Relaxed structures from a DFT study of interstitial Ti in Ga2O3 (C2/m)

They can include metastable forms and reference structures, such as a clean host or a free molecule. Learned potentials proposed many of the starting structures, and made any amorphous part.

A periodic cell (Ga32O48Ti, charge +4), relaxed in DD-RSH-CAM:
81
Lattice="7.5168 1.5199 -5.6385 -6.1282 7.5993 -0.0024 4.7396 7.5993 5.6432" pbc="T T T"
O 3.491 6.082 -5.39
Ga 5.266 2.998 -4.619
Ga 5.22 5.994 -4.558
O 7.168 3.039 -4.302
O 1.05 7.494 -4.151
Ga 2.258 6.091 -4.14
Ga 8.124 4.578 -4.033
Ga 1.977 9.11 -3.976
O 4.984 1.449 -3.482
O 4.907 4.516 -3.439
O 4.84 7.561 -3.431
Ga 0.264 6.087 -2.593
O 2.389 12.171 -2.263
O 2.472 3.053 -2.213
O 2.26 6.085 -2.242
O 8.547 7.603 -2.169
O 2.462 9.109 -2.207
Ga 5.458 4.473 -1.708
Ga 5.464 7.598 -1.734
Ga -0.829 9.014 -1.691
Ga 5.408 10.666 -1.66
O 6.359 9.134 -1.402
O 0.21 10.521 -1.373
O 6.409 12.175 -1.369
O 0.223 4.704 -1.322
O 6.333 6.042 -1.343
O 0.214 7.464 -1.314
Ga 8.246 6.054 -1.068
Ga 2.123 10.643 -1.111
Ga 2.135 1.531 -1.049
Ga 2.214 4.495 -1.038
Ga 2.228 7.676 -1.014
Ga 8.243 9.142 -1.034
O 4.059 13.675 -0.498
O 4.08 4.601 -0.392
O 4.088 7.552 -0.387
O -2.127 9.136 -0.36
O 10.203 9.103 -0.407
O 4.046 10.635 -0.396
O -2.006 6.112 -0.267
Ti -0.241 6.119 0.186
O 1.797 6.103 0.323
O 8.123 7.619 0.304
O 2.006 12.113 0.275
O 2.009 3.113 0.368
O -4.185 7.61 0.374
O 2.016 9.064 0.394
O 8.111 10.631 0.356
Ga 4.37 6.085 0.782
Ga 3.873 12.144 0.885
Ga 3.857 15.2 0.876
Ga 3.897 9.172 1.034
Ga -2.226 10.616 0.992
Ga -2.427 7.651 1.132
O -0.377 4.601 1.254
O -0.424 7.584 1.272
O 6.026 6.081 1.438
O 5.788 9.102 1.382
O -0.344 10.671 1.382
O 5.813 12.256 1.473
Ga 0.589 9.095 1.627
Ga 6.914 7.668 1.688
Ga 6.759 10.652 1.655
Ga 0.795 12.098 1.664
O 3.564 13.665 2.006
Ga 2.163 6.107 2.138
O 3.525 4.761 2.162
O 3.527 7.442 2.196
O -2.592 9.191 2.217
O 3.608 10.681 2.165
O 1.08 9.073 3.385
O 1.18 12.132 3.426
O 1.153 15.239 3.462
Ga 4.099 7.636 4.022
Ga 3.961 10.727 3.955
Ga -2.021 12.189 3.974
O 4.985 9.2 4.221
O -1.062 13.704 4.292
Ga 0.821 10.598 4.523
Ga 0.888 13.684 4.507
O 2.662 10.605 5.263

A periodic cell (Ga32O48Ti, charge +3, net moment 1 μB), relaxed in DD-RSH-CAM:
81
Lattice="7.5168 1.5199 -5.6385 -6.1282 7.5993 -0.0024 4.7396 7.5993 5.6432" pbc="T T T"
O 3.398 6.054 -5.273
Ga 5.314 3.057 -4.713
Ga 5.288 6.043 -4.588
O 7.19 3.015 -4.27
O 1.066 7.597 -4.279
Ga 8.143 4.55 -3.985
Ga 2.029 6.066 -4.005
Ga 2.046 9.109 -3.974
O 4.857 1.501 -3.653
O 4.995 4.502 -3.44
O 4.921 7.533 -3.411
O 2.585 3.044 -2.159
O 2.462 6.095 -2.223
O 8.568 7.607 -2.226
O 2.485 9.117 -2.181
O 2.466 12.139 -2.211
Ga -0.967 9.109 -1.946
Ga 5.385 4.499 -1.653
Ga 5.482 7.533 -1.692
Ga 5.494 10.652 -1.744
Ga -0.741 6.116 -1.648
O 0.287 4.613 -1.389
O 6.387 12.186 -1.387
O 6.391 5.999 -1.346
O 0.171 7.732 -1.312
O 6.361 9.099 -1.326
O 0.172 10.49 -1.307
Ga 2.186 4.584 -1.054
Ga 8.296 6.072 -1.079
Ga 2.203 7.578 -1.103
Ga 2.222 10.658 -1.085
Ga 2.184 1.525 -0.998
Ga 8.279 9.086 -1.02
O 4.031 4.615 -0.363
O -2.084 6.043 -0.36
O 4.119 7.617 -0.373
O -2.012 9.126 -0.377
O 10.21 9.111 -0.448
O 4.128 10.629 -0.387
O 4.067 13.655 -0.39
O 8.166 7.543 0.32
O 8.159 10.668 0.33
O 2 3.058 0.376
O 2.019 6.173 0.357
O -4.119 7.603 0.376
Ti -0.035 9.134 0.394
O 1.975 9.135 0.38
O 2.032 12.092 0.379
Ga 4.36 9.132 0.743
Ga 3.933 15.155 0.937
Ga 3.914 6.093 1
Ga 3.909 12.187 1.02
Ga -2.331 7.511 1.107
Ga -2.346 10.743 1.122
O -0.32 4.552 1.347
O -0.418 7.546 1.33
O -0.435 10.73 1.319
O 5.808 6.137 1.411
O 6.017 9.12 1.438
O 5.802 12.112 1.402
Ga 0.637 6.086 1.635
Ga 6.938 7.558 1.706
Ga 6.932 10.686 1.705
Ga 0.63 12.169 1.652
O 3.517 4.667 2.225
O 3.558 7.782 2.211
O -2.58 9.127 2.169
Ga 2.24 9.138 2.207
O 3.557 10.495 2.228
O 3.609 13.683 2.198
O 1.116 12.139 3.414
O 1.054 9.119 3.493
O 1.212 15.212 3.48
Ga 4.118 7.609 4.021
Ga 4.103 10.679 4.043
Ga -2.093 12.187 3.972
O -1.079 13.685 4.249
O 5.056 9.145 4.281
Ga 0.756 10.674 4.623
Ga 0.825 13.655 4.582
O 2.698 10.638 5.248

A periodic cell (Ga32O48Ti, charge +2), relaxed in DD-RSH-CAM:
81
Lattice="7.5168 1.5199 -5.6385 -6.1282 7.5993 -0.0024 4.7396 7.5993 5.6432" pbc="T T T"
O 3.393 6.077 -5.254
Ga 5.285 3.067 -4.627
Ga 5.32 6.068 -4.576
O 7.183 3.035 -4.289
O 1.063 7.573 -4.308
Ga 2.026 9.106 -4.094
Ga 8.139 4.567 -4.005
Ga 2.007 6.044 -4.017
O 4.917 1.5 -3.553
O 5.042 4.539 -3.391
O 4.982 7.571 -3.435
O 2.58 9.099 -2.372
O 2.462 6.054 -2.248
O 8.589 7.617 -2.196
O 2.483 12.149 -2.237
O 2.511 3.034 -2.149
Ga -0.88 9.097 -1.838
Ga 5.516 7.55 -1.705
Ga 5.518 10.655 -1.731
Ga 5.431 4.5 -1.612
Ga -0.716 6.109 -1.644
O 0.261 4.578 -1.398
O 6.396 12.2 -1.372
O 6.421 6.015 -1.335
O 0.243 7.693 -1.312
O 6.403 9.108 -1.343
O 0.252 10.501 -1.276
Ga 2.266 7.594 -1.218
Ga 2.299 10.604 -1.22
Ga 8.311 6.061 -1.063
Ga 2.159 1.516 -1.028
Ga 2.164 4.572 -1.042
Ga 8.29 9.074 -0.935
O 4.034 4.581 -0.379
O -2.082 6.071 -0.383
O 4.148 7.566 -0.415
O -2.022 9.119 -0.361
O 10.217 9.071 -0.363
O 4.143 10.643 -0.417
O 4.054 13.66 -0.39
O 2.148 9.099 0.045
O 2.026 6.126 0.343
O -4.113 7.605 0.312
O 1.991 3.038 0.37
O 8.147 7.562 0.36
O 2.025 12.122 0.384
Ti 0.246 9.162 0.54
O 8.14 10.679 0.489
Ga 4.171 9.106 0.755
Ga 3.889 6.071 0.981
Ga 3.869 12.18 1.019
Ga 3.923 15.167 0.981
Ga -2.298 7.557 1.055
Ga -2.337 10.7 1.083
O -0.373 7.585 1.312
O -0.436 10.723 1.303
O -0.29 4.594 1.362
O 5.777 6.109 1.408
O 5.889 9.106 1.4
O 5.752 12.111 1.401
Ga 0.685 6.116 1.657
Ga 6.85 7.571 1.681
Ga 6.818 10.652 1.736
Ga 0.639 12.162 1.665
O 3.518 4.631 2.208
O 3.429 7.798 2.18
O -2.553 9.125 2.177
Ga 1.991 9.197 2.218
O 3.458 10.492 2.217
O 3.608 13.684 2.209
O 1.095 12.14 3.436
O 1.16 15.215 3.44
O 1.2 9.131 3.801
Ga 4.024 7.616 3.978
Ga 4.033 10.659 4.03
Ga -2.108 12.186 3.964
O -1.119 13.708 4.215
O 5.001 9.13 4.259
Ga 0.808 13.678 4.556
Ga 0.749 10.694 4.722
O 2.708 10.692 5.331

A periodic cell (Ga32O48Ti, charge +4), relaxed in HSE06:
81
Lattice="7.5168 1.5199 -5.6385 -6.1282 7.5993 -0.0024 4.7396 7.5993 5.6432" pbc="T T T"
O 3.364 6.073 -5.301
Ga 5.241 3.038 -4.765
Ga 5.256 6.035 -4.615
O 1.063 7.696 -4.164
O 7.167 2.935 -4.145
Ga 2.265 9.131 -4.136
Ga 8.108 4.549 -3.976
Ga 2.023 6.093 -3.989
O 4.91 1.506 -3.619
O 4.945 4.486 -3.483
O 4.857 7.552 -3.432
Ga 0.247 9.125 -2.594
O 8.555 7.609 -2.263
O 2.588 3.089 -2.181
O 2.514 6.09 -2.22
O 2.282 9.125 -2.242
O 2.503 12.149 -2.218
Ga 5.286 4.448 -1.69
Ga -0.786 6.17 -1.69
Ga 5.449 7.503 -1.71
Ga 5.462 10.639 -1.742
O 0.254 4.647 -1.43
O 6.341 5.953 -1.381
O 6.36 12.178 -1.417
O 0.225 7.735 -1.318
O 6.328 9.076 -1.346
O 0.218 10.511 -1.312
Ga 2.289 1.529 -1.146
Ga 8.257 6.078 -1.114
Ga 8.242 9.092 -1.076
Ga 2.14 4.575 -1.048
Ga 2.218 7.535 -1.046
Ga 2.233 10.714 -1.023
O 10.191 9.119 -0.49
O -2.069 6.045 -0.364
O 4.083 7.636 -0.385
O 4.096 10.598 -0.386
O 4.048 13.67 -0.386
O 4.01 4.574 -0.338
O -1.996 9.152 -0.284
O -4.031 7.605 0.235
Ti -0.245 9.159 0.201
O 8.125 7.555 0.266
O 1.803 9.142 0.312
O 8.115 10.656 0.289
O 1.937 3.048 0.363
O 2.004 6.149 0.361
O 2.01 12.108 0.381
Ga 4.375 9.126 0.784
Ga 3.867 15.185 0.888
Ga 3.898 6.066 1.007
Ga 3.892 12.205 1.039
Ga -2.299 7.508 1.087
Ga -2.434 10.698 1.142
O -0.358 4.557 1.345
O -0.374 7.643 1.285
O -0.424 10.622 1.301
O 5.78 6.112 1.398
O 5.786 12.143 1.386
O 6.027 9.123 1.465
Ga 0.614 6.093 1.608
Ga 0.597 12.137 1.627
Ga 6.932 7.536 1.67
Ga 6.925 10.714 1.691
Ga 2.154 9.147 2.132
O 3.493 4.64 2.228
O 3.518 7.794 2.166
O -2.708 9.078 2.2
O 3.52 10.489 2.196
O 3.573 13.72 2.167
O 1.006 9.12 3.449
O 1.125 12.113 3.379
O 1.227 15.17 3.425
Ga 4.113 7.632 3.977
Ga 4.102 10.68 4.019
Ga -2.118 12.19 3.979
O 5.079 9.149 4.293
O -1.1 13.694 4.268
Ga 0.829 13.637 4.519
Ga 0.726 10.663 4.593
O 2.687 10.622 5.229

A periodic cell (Ga32O48Ti, charge +4), relaxed in r2SCAN:
81
Lattice="7.5168 1.5199 -5.6385 -6.1282 7.5993 -0.0024 4.7396 7.5993 5.6432" pbc="T T T"
Ga 5.249 2.997 -4.616
Ga 5.216 5.99 -4.556
O 7.151 3.039 -4.287
Ga 2.265 6.093 -4.137
O 1.025 7.495 -4.147
Ga 8.138 4.57 -4.023
Ga 1.982 9.108 -3.982
O 4.921 1.45 -3.484
O 4.832 4.511 -3.435
O 4.785 7.554 -3.441
Ga 0.236 6.084 -2.59
O 2.458 12.168 -2.261
O 2.53 3.046 -2.225
O 2.29 6.084 -2.242
O 8.516 7.603 -2.185
O 2.527 9.109 -2.225
Ga 5.448 4.457 -1.716
Ga 5.459 7.598 -1.745
Ga -0.848 9.007 -1.694
Ga 5.395 10.67 -1.663
O 6.332 6.032 -1.356
O 6.364 9.139 -1.421
O 0.222 10.507 -1.383
O 6.425 12.17 -1.372
O 0.23 4.688 -1.312
O 0.225 7.481 -1.309
Ga 8.243 6.053 -1.072
Ga 2.138 10.634 -1.116
Ga 2.143 1.534 -1.049
Ga 2.224 4.494 -1.05
Ga 2.239 7.674 -1.03
Ga 8.244 9.144 -1.043
O 4.063 13.677 -0.485
O 4.088 4.588 -0.389
O 4.1 7.562 -0.388
O 10.204 9.109 -0.404
O 4.049 10.624 -0.382
O -2.002 6.114 -0.283
O -2.116 9.134 -0.335
Ti -0.229 6.119 0.205
O 8.22 13.685 0.227
O 1.817 6.103 0.305
O -4.2 7.603 0.346
O 8.109 7.616 0.285
O 8.097 10.634 0.334
O 1.992 12.113 0.256
O 2.002 3.109 0.357
O 2.011 9.066 0.377
Ga 4.374 6.081 0.782
Ga 3.86 12.146 0.888
Ga 3.846 15.201 0.883
Ga 3.892 9.165 1.038
Ga -2.232 10.622 1.003
Ga -2.439 7.653 1.138
O -0.372 4.604 1.308
O -0.429 7.585 1.322
O 5.78 9.106 1.386
O -0.353 10.674 1.399
O 6.03 6.085 1.467
O 5.786 12.26 1.479
Ga 0.603 9.102 1.629
Ga 6.925 7.68 1.695
Ga 6.761 10.656 1.65
Ga 0.808 12.095 1.67
O 3.494 13.667 2.035
Ga 2.155 6.112 2.134
O 3.519 4.748 2.163
O 3.523 7.46 2.195
O -2.66 9.199 2.224
O 3.55 10.683 2.166
O 1.151 9.072 3.377
O 1.252 12.127 3.424
O 1.22 15.25 3.46
Ga 4.101 7.645 4.02
Ga 3.949 10.73 3.952
Ga -2.014 12.189 3.973
O 4.999 9.213 4.212
O -1.043 13.709 4.289
Ga 0.834 10.597 4.519
Ga 0.905 13.686 4.493
O 2.673 10.603 5.288

A periodic cell (Ga32O48Ti, charge +3, atomic moments summing to 0.9 μB), relaxed in r2SCAN:
81
Lattice="7.5168 1.5199 -5.6385 -6.1282 7.5993 -0.0024 4.7396 7.5993 5.6432" pbc="T T T"
O 3.388 6.06 -5.292
Ga 5.3 3.058 -4.703
Ga 5.273 6.044 -4.585
O 7.173 3.016 -4.257
O 1.052 7.596 -4.267
Ga 8.145 4.553 -3.986
Ga 2.034 6.062 -4.01
Ga 2.052 9.109 -3.978
O 4.791 1.503 -3.651
O 4.936 4.504 -3.437
O 4.857 7.527 -3.403
O 2.648 3.042 -2.156
O 2.523 6.085 -2.236
O 8.628 7.61 -2.231
O 2.547 9.115 -2.2
O 2.531 12.143 -2.225
Ga -0.975 9.11 -1.942
Ga 5.378 4.491 -1.655
Ga 5.476 7.522 -1.696
Ga 5.482 10.65 -1.749
Ga -0.743 6.123 -1.65
O 0.303 4.619 -1.398
O 6.406 5.989 -1.353
O 6.388 12.19 -1.399
O 0.193 7.733 -1.312
O 6.363 9.092 -1.332
O 0.196 10.49 -1.308
Ga 2.2 4.583 -1.061
Ga 8.31 6.07 -1.091
Ga 2.214 7.574 -1.119
Ga 2.234 10.656 -1.101
Ga 2.197 1.526 -1.003
Ga 8.276 9.084 -1.026
O 4.123 7.602 -0.37
O -2.007 9.129 -0.35
O 10.208 9.111 -0.431
O 4.134 10.643 -0.383
O 4.072 13.652 -0.375
O 4.044 4.611 -0.343
O -2.07 6.048 -0.339
O 2.012 6.174 0.34
O 8.157 7.538 0.303
O 1.995 9.133 0.338
O 8.145 10.668 0.311
O 1.986 3.06 0.357
O -4.13 7.6 0.354
Ti -0.006 9.133 0.423
O 2.022 12.089 0.36
Ga 4.361 9.132 0.742
Ga 3.923 15.159 0.945
Ga 3.908 6.095 1.009
Ga 3.896 12.187 1.027
Ga -2.344 7.513 1.12
Ga -2.363 10.741 1.134
O -0.336 4.559 1.357
O 5.799 6.138 1.423
O -0.426 7.553 1.367
O -0.445 10.723 1.352
O 5.787 12.108 1.411
O 6.019 9.12 1.461
Ga 0.652 6.086 1.639
Ga 6.955 7.554 1.715
Ga 6.946 10.693 1.715
Ga 0.641 12.172 1.651
O 3.454 4.673 2.232
O 3.537 7.767 2.208
O -2.644 9.127 2.176
Ga 2.214 9.14 2.193
O 3.536 10.511 2.224
O 3.553 13.686 2.203
O 1.176 12.138 3.405
O 1.031 9.12 3.496
O 1.276 15.213 3.483
Ga 4.108 7.606 4.017
Ga 4.095 10.687 4.039
Ga -2.106 12.192 3.97
O -1.064 13.684 4.239
O 5.064 9.146 4.269
Ga 0.754 10.678 4.615
Ga 0.84 13.656 4.574
O 2.696 10.642 5.259

A periodic cell (Ga32O48Ti, charge +4), relaxed in DD-RSH-CAM:
81
Lattice="7.5168 1.5199 -5.6385 -6.1282 7.5993 -0.0024 4.7396 7.5993 5.6432" pbc="T T T"
O 3.372 6.069 -5.288
Ga 5.249 3.041 -4.762
Ga 5.268 6.039 -4.621
O 1.074 7.693 -4.172
O 7.181 2.938 -4.149
Ga 2.254 9.13 -4.143
Ga 8.107 4.554 -3.973
Ga 2.019 6.088 -3.99
O 4.954 1.506 -3.635
O 4.985 4.49 -3.481
O 4.904 7.553 -3.439
Ga 0.264 9.126 -2.591
O 8.52 7.613 -2.262
O 2.542 3.08 -2.178
O 2.471 6.093 -2.213
O 2.257 9.125 -2.245
O 2.46 12.149 -2.205
Ga 5.301 4.456 -1.687
Ga -0.778 6.166 -1.687
Ga 5.459 7.515 -1.709
Ga 5.465 10.638 -1.734
O 0.247 4.641 -1.421
O 6.338 5.963 -1.372
O 6.358 12.173 -1.402
O 0.221 7.744 -1.319
O 6.334 9.082 -1.345
O 0.214 10.502 -1.311
Ga 2.276 1.523 -1.135
Ga 8.252 6.087 -1.11
Ga 8.246 9.095 -1.07
Ga 2.135 4.571 -1.05
Ga 2.213 7.536 -1.038
Ga 2.229 10.714 -1.014
O 10.188 9.116 -0.495
O 4.001 4.58 -0.358
O -2.08 6.047 -0.383
O 4.079 7.641 -0.396
O 4.089 10.589 -0.39
O 4.045 13.669 -0.394
O -2.003 9.152 -0.26
O -4.027 7.602 0.248
Ti -0.238 9.158 0.189
O 8.135 7.555 0.279
O 1.794 9.143 0.323
O 8.127 10.66 0.306
O 1.944 3.051 0.376
O 2.011 6.155 0.368
O 2.017 12.102 0.392
Ga 4.367 9.122 0.781
Ga 3.875 15.184 0.883
Ga 3.902 6.056 0.995
Ga 3.896 12.21 1.037
Ga -2.299 7.514 1.083
Ga -2.429 10.69 1.137
O -0.348 4.561 1.338
O -0.378 7.644 1.254
O -0.424 10.621 1.271
O 5.783 6.11 1.384
O 6.024 9.121 1.435
O 5.788 12.139 1.382
Ga 0.608 6.101 1.604
Ga 0.588 12.133 1.625
Ga 6.921 7.538 1.665
Ga 6.914 10.705 1.688
Ga 2.16 9.149 2.137
O 3.536 4.632 2.22
O 3.523 7.806 2.165
O -2.679 9.08 2.206
O 3.525 10.479 2.199
O 3.609 13.723 2.165
O 1.08 12.113 3.382
O 1.18 15.171 3.426
O 1.032 9.123 3.466
Ga 4.109 7.629 3.976
Ga 4.1 10.677 4.023
Ga -2.109 12.184 3.978
O 5.066 9.145 4.297
O -1.108 13.693 4.27
Ga 0.822 13.636 4.522
Ga 0.725 10.663 4.602
O 2.686 10.622 5.233

A periodic cell (Ga32O48Ti, charge +3, atomic moments summing to 0.9 μB), relaxed in r2SCAN:
81
Lattice="7.5168 1.5199 -5.6385 -6.1282 7.5993 -0.0024 4.7396 7.5993 5.6432" pbc="T T T"
O 3.384 6.082 -5.295
Ga 5.275 3.011 -4.585
Ga 5.178 6.006 -4.525
O 7.181 3.039 -4.286
O 1.041 7.573 -4.257
Ga 8.171 4.562 -3.999
Ga 2.048 6.062 -3.992
Ga 2.012 9.111 -3.993
O 4.883 7.61 -3.455
O 4.939 1.465 -3.441
O 4.868 4.501 -3.407
O 2.532 3.037 -2.236
O 2.555 6.075 -2.22
O 2.533 9.107 -2.232
O 2.493 12.172 -2.229
O 8.536 7.598 -2.144
Ga -1 6.062 -1.925
Ga 5.471 4.485 -1.693
Ga 5.496 7.619 -1.739
Ga -0.754 9.05 -1.658
Ga 5.41 10.677 -1.67
O 6.394 9.163 -1.388
O 0.275 10.55 -1.36
O 6.45 12.175 -1.405
O 0.192 4.688 -1.311
O 6.354 6.053 -1.299
O 0.191 7.447 -1.309
Ga 2.222 4.538 -1.135
Ga 2.239 7.614 -1.12
Ga 2.179 10.624 -1.089
Ga 2.198 1.542 -1.045
Ga 8.27 6.045 -1.014
Ga 8.277 9.161 -1.023
O 4.121 4.562 -0.367
O 4.135 7.603 -0.384
O 10.212 9.122 -0.386
O 4.071 10.611 -0.377
O 4.082 13.671 -0.434
O -2.004 6.088 -0.321
O -2.078 9.165 -0.333
O 2.005 3.127 0.334
O 2.002 6.088 0.302
O 8.147 7.63 0.321
O 8.132 10.63 0.349
O 2.026 12.099 0.301
Ti 0.002 6.098 0.421
O -4.147 7.619 0.353
O 2.016 9.051 0.352
Ga 4.359 6.094 0.76
Ga 3.921 12.111 0.944
Ga 3.913 15.211 0.936
Ga 3.901 9.129 1.017
Ga -2.224 10.667 1.01
Ga -2.358 7.698 1.129
O -0.409 4.53 1.377
O -0.428 7.675 1.364
O 5.793 9.06 1.421
O -0.33 10.706 1.429
O 5.786 12.146 1.381
O 6.01 6.082 1.497
Ga 0.644 9.144 1.649
Ga 6.776 10.614 1.633
Ga 6.955 7.648 1.728
Ga 0.831 12.119 1.717
O 3.408 13.655 1.999
O 3.516 4.735 2.194
Ga 2.168 6.098 2.169
O 3.516 7.458 2.205
O -2.669 9.233 2.224
O 3.552 10.633 2.198
O 1.182 9.104 3.405
O 1.301 12.182 3.486
O 1.288 15.197 3.497
Ga 4.083 7.643 4.021
Ga 3.999 10.675 3.989
Ga -2.03 12.173 3.999
O 5.043 9.167 4.233
O -1.071 13.708 4.262
Ga 0.839 10.621 4.576
Ga 0.796 13.687 4.643
O 2.676 10.612 5.308
